Computed properties of Cs2Au2TeSe5 (C2)

This crystal was modelled from CsAuSe3 (C2/c) by replacing 16.7% of the Se by Te in an ordered pattern.

The DFT code relaxed the cell in r2SCAN, with the DFT code's soft PAW datasets, plane waves to 500 eV, Gaussian smearing of 0.02 eV. That geometry also served for the hybrid HSE06 and the hybrid DD-RSH-CAM+SOC. A copy was also relaxed with PBEsol.

Computing times, on virtual CPUs of a shared Intel Xeon server
Method | k-points | One run
r2SCAN | 5×5×4 | 5.2 min on 1 CPU
PBEsol | 5×5×4 | 2.8 min on 1 CPU
HSE06 | 3×3×2 | 1.9 min on 2 CPUs
DD-RSH-CAM+SOC | 3×3×2 | 12 min on 6 CPUs
One run is the wall time to compute the 10-atom cell from scratch, at fixed geometry with those k-points, plus any analysis of its bands, orbitals and charges, which differs between methods. One run of DD-RSH-CAM+SOC leaves out the run for its permittivity.

DD-RSH-CAM is a range-separated dielectric-dependent hybrid on PBE, with full exact exchange at short range and a share 1/ε∞ at long range. Its range is here the published mean, and isn't fitted. By the cell's electronic permittivity in r2SCAN, 1/ε∞ is 16.4%.

Monoclinic, C2 (No. 5), with a = 6.731 Å, b = 13.734 Å, c = 7.819 Å, β = 108.8°
Te 2b (0, 0.8009, 1/2)
Se 2a (0, 0.1918, 0), 4c (0.215, 0.4170, 0.304), 4c (0.269, 0.0865, 0.182)
Cs 2b (0, 0.1455, 1/2), 2a (0, 0.8506, 0)
Au 2b (0, 0.4266, 1/2), 2a (0, 0.5776, 0)

Property | Method and value
Band gap (eV) | r2SCAN gives 1.37, HSE06 gives 1.85, PBEsol gives 0.62, DD-RSH-CAM+SOC gives 2.13
Formation energy (eV/atom) | r2SCAN gives −0.581, PBEsol gives −0.461
Volume per atom (Å³) | r2SCAN gives 34.22, PBEsol gives 31.09
Bulk modulus (GPa) | PBEsol gives 17
Harmonic-mean electron mass (m_e) | r2SCAN gives 0.410, PBEsol gives 0.264
Harmonic-mean hole mass (m_e) | r2SCAN gives 0.69, PBEsol gives 0.46
Long-wavelength refractive index | r2SCAN gives 2.47
Shear modulus (GPa) | PBEsol gives 8

In r2SCAN the gap is indirect; the valence edge is mainly Se p.

At 0 K, r2SCAN finds a vibration that is very soft or unstable. Its r2SCAN energy of mixing from CsAuSe3 and CsAuTe3 in the C2/c structure is −7 meV/atom.